Computed properties of Pb2WO5 (C2/c)

This crystal was modelled from Sr2WO5 (C2/c) by replacing Sr by Pb.

The DFT code relaxed the cell in PBEsol, with the DFT code's soft PAW datasets, plane waves to 420 eV, Gaussian smearing of 0.02 eV. A copy was also relaxed with the hybrid HSE06 and the machine-learned potential MACE-MPA-0.

Computing times, on virtual CPUs of a shared Intel Xeon server
Method | k-points | One run
PBEsol | 6×6×4 | 3.4 min on 1 CPU
r2SCAN | 6×6×4 | 2.1 min on 1 CPU
HSE12 | 3×3×2 | 2.4 min on 1 CPU
HSE06 | 3×3×2 | 2.3 min on 1 CPU
MACE-MPA-0 | n/a | under 1 s on 1 CPU
One run is the wall time to compute the 16-atom cell from scratch, at fixed geometry with those k-points, plus any analysis of its bands, orbitals and charges, which differs between methods. Semilocal runs correct the energies, forces and stresses of HSE12 and HSE06 for a coarse k-mesh, and a single run's time leaves them out.

Spin-orbit coupling is left out of the properties listed below, though the crystal holds Pb and W. The HSE06 k-mesh is coarse, which can put its gap about 0.05 eV off.

The crystal is monoclinic (C2/c). Its primitive cell in fractional coordinates:
a, b, c = 6.262, 6.262, 7.749 Å; α, β, γ = 108.3°, 108.3°, 56.19°
O 0.9674 0.0326 0.75
O 0.0326 0.9674 0.25
O 0.9034 0.3601 0.0824
O 0.0966 0.6399 0.9176
O 0.6399 0.0966 0.4176
O 0.3601 0.9034 0.5824
O 0.9166 0.3559 0.5537
O 0.0834 0.6441 0.4463
O 0.6441 0.0834 0.9463
O 0.3559 0.9166 0.0537
Pb 0.6722 0.6679 0.8356
Pb 0.3278 0.3321 0.1644
Pb 0.3321 0.3278 0.6644
Pb 0.6679 0.6722 0.3356
W 0 0 0.5
W 0 0 0

Property | PBEsol | HSE06 | MACE-MPA-0
Band gap (eV) | 1.55 | 3.00 | n/a
Formation energy (eV/atom) | −1.734 | −1.633 | n/a
Volume per atom (Å³) | 14.75 | 15.13 | 16.01
Bulk modulus (GPa) | 93 | 75 | 75
Harmonic-mean electron mass (m_e) | 0.502 | 0.678 | n/a

In PBEsol the gap is indirect; the valence edge is mainly O p and Pb s; the conduction edge is mainly W d.

The measured band gap is 3.4 eV (Jantz et al., 2017), while HSE06 gives 3.00 eV.

At 0 K, PBEsol finds it unstable, with imaginary vibration at the zone centre (down to 216i cm⁻¹).